Relaxed structures: KLaTi2O6

A uniaxial stress strained KLaTi2O6 along [100]. Positive strain is tensile. The atoms and the rest of the lattice relaxed, so that the only stress is the imposed one.

KLaTi2O6 (P4/mmm), -3% uniaxial strain along [100], relaxed in LDA (GPAW):
{"group": "Pmmm", "cell": {"a": 3.735, "b": 3.871, "c": 7.825}, "sites": [["K", "1f", 0.5, 0.5, 0], ["La", "1h", 0.5, 0.5, 0.5], ["O", "1a", 0, 0, 0], ["O", "1c", 0, 0, 0.5], ["O", "2r", 0, 0.5, 0.2694], ["O", "2s", 0.5, 0, 0.2713], ["Ti", "2q", 0, 0, 0.2413]]}

KLaTi2O6 (P4/mmm), -1.5% uniaxial strain along [100], relaxed in LDA (GPAW):
{"group": "Pmmm", "cell": {"a": 3.793, "b": 3.861, "c": 7.784}, "sites": [["K", "1f", 0.5, 0.5, 0], ["La", "1h", 0.5, 0.5, 0.5], ["O", "1a", 0, 0, 0], ["O", "1c", 0, 0, 0.5], ["O", "2r", 0, 0.5, 0.2702], ["O", "2s", 0.5, 0, 0.2707], ["Ti", "2q", 0, 0, 0.2423]]}

KLaTi2O6 (P4/mmm), +1.5% uniaxial strain along [100], relaxed in LDA (GPAW):
{"group": "Pmmm", "cell": {"a": 3.841, "b": 3.909, "c": 7.716}, "sites": [["K", "1e", 0, 0.5, 0], ["La", "1g", 0, 0.5, 0.5], ["O", "1b", 0.5, 0, 0], ["O", "1d", 0.5, 0, 0.5], ["O", "2q", 0, 0, 0.2709], ["O", "2t", 0.5, 0.5, 0.2711], ["Ti", "2s", 0.5, 0, 0.244]]}

KLaTi2O6 (P4/mmm), +3% uniaxial strain along [100], relaxed in LDA (GPAW):
{"group": "Pmmm", "cell": {"a": 3.831, "b": 3.966, "c": 7.687}, "sites": [["K", "1e", 0, 0.5, 0], ["La", "1g", 0, 0.5, 0.5], ["O", "1b", 0.5, 0, 0], ["O", "1d", 0.5, 0, 0.5], ["O", "2q", 0, 0, 0.271], ["O", "2t", 0.5, 0.5, 0.2718], ["Ti", "2s", 0.5, 0, 0.2446]]}

KLaTi2O6 (P4/mmm), +3% uniaxial strain along [100], other dimensions held, relaxed in LDA (GPAW):
{"group": "Pmmm", "cell": {"a": 3.851, "b": 3.966, "c": 7.748}, "sites": [["K", "1e", 0, 0.5, 0], ["La", "1g", 0, 0.5, 0.5], ["O", "1b", 0.5, 0, 0], ["O", "1d", 0.5, 0, 0.5], ["O", "2q", 0, 0, 0.2712], ["O", "2t", 0.5, 0.5, 0.2722], ["Ti", "2s", 0.5, 0, 0.2446]]}
